Relaxed structures: TaWMo2P4

Biaxial strain was applied to TaWMo2P4 in the (100) plane. Positive strain is tensile. Indices refer to the conventional cell of the ordered crystal (Cm). The atoms and the rest of the lattice relaxed, so that the only stress is the imposed one.

TaWMo2P4 (Cm), -2% biaxial strain in the (100) plane, relaxed in PBE (VASP):
{"group": "Cm", "cell": {"a": 8.695, "b": 3.191, "c": 8.425, "beta": 97.63}, "sites": [["Mo", "2a", 0.2483, 0, 0.751], ["Mo", "2a", 0.2499, 0.5, 0.2472], ["P", "2a", 0.2076, 0.5, 0.959], ["P", "2a", 0.2113, 0, 0.4578], ["P", "2a", 0.4564, 0.5, 0.7119], ["P", "2a", 0.4596, 0, 0.2065], ["Ta", "2a", 0.0003, 0.5, 0.4999], ["W", "2a", 0.4999, 0.5, 0]]}

TaWMo2P4 (Cm), -1% biaxial strain in the (100) plane, relaxed in PBE (VASP):
{"group": "Cm", "cell": {"a": 8.647, "b": 3.224, "c": 8.511, "beta": 97.65}, "sites": [["Mo", "2a", 0.2485, 0, 0.7514], ["Mo", "2a", 0.2499, 0.5, 0.2473], ["P", "2a", 0.2074, 0.5, 0.9589], ["P", "2a", 0.2109, 0, 0.4575], ["P", "2a", 0.4567, 0.5, 0.7118], ["P", "2a", 0.4595, 0, 0.2062], ["Ta", "2a", 0.0004, 0.5, 0.5001], ["W", "2a", 0.4999, 0.5, 0.0001]]}

TaWMo2P4 (Cm), +1% biaxial strain in the (100) plane, relaxed in PBE (VASP):
{"group": "Cm", "cell": {"a": 8.555, "b": 3.289, "c": 8.683, "beta": 97.66}, "sites": [["Mo", "2a", 0.2491, 0, 0.7522], ["Mo", "2a", 0.2502, 0.5, 0.2474], ["P", "2a", 0.207, 0.5, 0.9588], ["P", "2a", 0.2101, 0, 0.457], ["P", "2a", 0.4569, 0.5, 0.7114], ["P", "2a", 0.4591, 0, 0.2055], ["Ta", "2a", 0.0008, 0.5, 0.5006], ["W", "2a", 0.0002, 0, 0.0004]]}

TaWMo2P4 (Cm), +2% biaxial strain in the (100) plane, relaxed in PBE (VASP):
{"group": "Cm", "cell": {"a": 8.511, "b": 3.321, "c": 8.769, "beta": 97.66}, "sites": [["Mo", "2a", 0.2494, 0, 0.7527], ["Mo", "2a", 0.2503, 0.5, 0.2474], ["P", "2a", 0.2068, 0.5, 0.9587], ["P", "2a", 0.2097, 0, 0.4566], ["P", "2a", 0.4569, 0.5, 0.7113], ["P", "2a", 0.4588, 0, 0.2051], ["Ta", "2a", 0.0011, 0.5, 0.5009], ["W", "2a", 0.0004, 0, 0.0006]]}

TaWMo2P4 (Cm), +2% biaxial strain in the (100) plane, other dimensions held, relaxed in PBE (VASP):
{"group": "Cm", "cell": {"a": 8.604, "b": 3.321, "c": 8.769, "beta": 97.81}, "sites": [["Mo", "2a", 0.2493, 0, 0.7526], ["Mo", "2a", 0.2502, 0.5, 0.2473], ["P", "2a", 0.2069, 0.5, 0.9589], ["P", "2a", 0.2099, 0, 0.4569], ["P", "2a", 0.457, 0.5, 0.7114], ["P", "2a", 0.4591, 0, 0.2051], ["Ta", "2a", 0.0008, 0.5, 0.5007], ["W", "2a", 0.0002, 0, 0.0004]]}
